Relaxed structures: In3Ga2PAs4

Films of In3Ga2PAs4 with (100) faces were cut to different thicknesses. Each has the bulk's composition, and bare surfaces. Indices refer to the conventional cell of the ordered crystal (Imm2). On the tetragonal axes of the simpler crystal in which P and As aren't told apart, (100) is of the type {100}. The in-plane lattice was held at the bulk's, and all atoms relaxed.

The (100) surface of In3Ga2PAs4 (Imm2), 4.2 Å film, relaxed in PBE (VASP):
20
Lattice="29.9215 0 0 0 4.2197 0 0 0 15.1041" pbc="T T F"
As 8.727 2.11 6.009
As 26.643 2.11 6.119
As 20.635 2.11 6.219
As 2.836 2.11 6.367
P 14.875 2.11 6.528
In 7.595 0 7.104
Ga 19.632 0 7.149
Ga 1.803 0 7.244
In 25.585 0 7.287
In 13.795 0 7.446
In 28.756 2.11 7.659
In 10.625 2.11 7.818
Ga 16.764 2.11 7.86
Ga 4.671 2.11 7.955
In 22.556 2.11 8
P 29.836 0 8.576
As 17.797 0 8.737
As 5.675 0 8.885
As 11.682 0 8.985
As 23.688 0 9.095

The (100) surface of In3Ga2PAs4 (Imm2), 6.3 Å film, relaxed in PBE (VASP):
30
Lattice="29.9215 0 0 0 4.2197 0 0 0 17.2083" pbc="T T F"
As 8.938 2.11 6.165
As 20.729 2.11 6.222
As 27.128 2.11 6.162
As 2.915 2.11 6.34
P 15.238 2.11 6.411
In 7.523 0 6.821
In 25.715 0 6.819
In 13.889 0 6.869
Ga 19.559 0 6.905
Ga 1.717 0 6.967
As 5.516 0 8.604
As 11.838 0 8.604
As 17.731 0 8.604
As 23.717 0 8.604
P 29.9 0 8.604
Ga 4.059 2.11 8.604
In 10.166 2.11 8.604
Ga 16.274 2.11 8.604
In 22.05 2.11 8.604
In 28.348 2.11 8.604
Ga 1.717 0 10.242
In 13.889 0 10.339
Ga 19.559 0 10.303
In 7.523 0 10.387
In 25.715 0 10.389
P 15.238 2.11 10.797
As 2.915 2.11 10.868
As 8.938 2.11 11.043
As 20.729 2.11 10.986
As 27.128 2.11 11.046

The (100) surface of In3Ga2PAs4 (Imm2), 8.4 Å film, relaxed in PBE (VASP):
40
Lattice="29.9215 0 0 0 4.2197 0 0 0 19.3124" pbc="T T F"
As 8.895 2.11 6.046
As 20.687 2.11 6.17
As 27.154 2.11 6.186
As 2.883 2.11 6.419
P 15.28 2.11 6.378
In 7.573 0 6.889
In 13.98 0 6.952
Ga 19.584 0 6.968
In 25.801 0 6.984
Ga 1.77 0 7.193
In 10.291 2.11 8.334
In 22.158 2.11 8.419
Ga 4.219 2.11 8.532
Ga 16.384 2.11 8.491
In 28.463 2.11 8.528
As 11.903 0 8.569
As 5.623 0 8.663
As 17.791 0 8.661
As 23.772 0 8.673
P 0.043 0 8.801
P 15.004 2.11 10.511
As 8.811 2.11 10.64
As 20.583 2.11 10.649
As 2.83 2.11 10.651
As 26.864 2.11 10.744
Ga 1.424 0 10.822
In 13.502 0 10.785
Ga 19.18 0 10.78
In 7.198 0 10.894
In 25.252 0 10.978
Ga 16.73 2.11 12.12
Ga 4.623 2.11 12.344
In 10.84 2.11 12.328
In 22.534 2.11 12.423
In 28.941 2.11 12.36
P 0.319 0 12.935
As 17.843 0 12.894
As 5.726 0 13.142
As 12.193 0 13.126
As 23.856 0 13.266
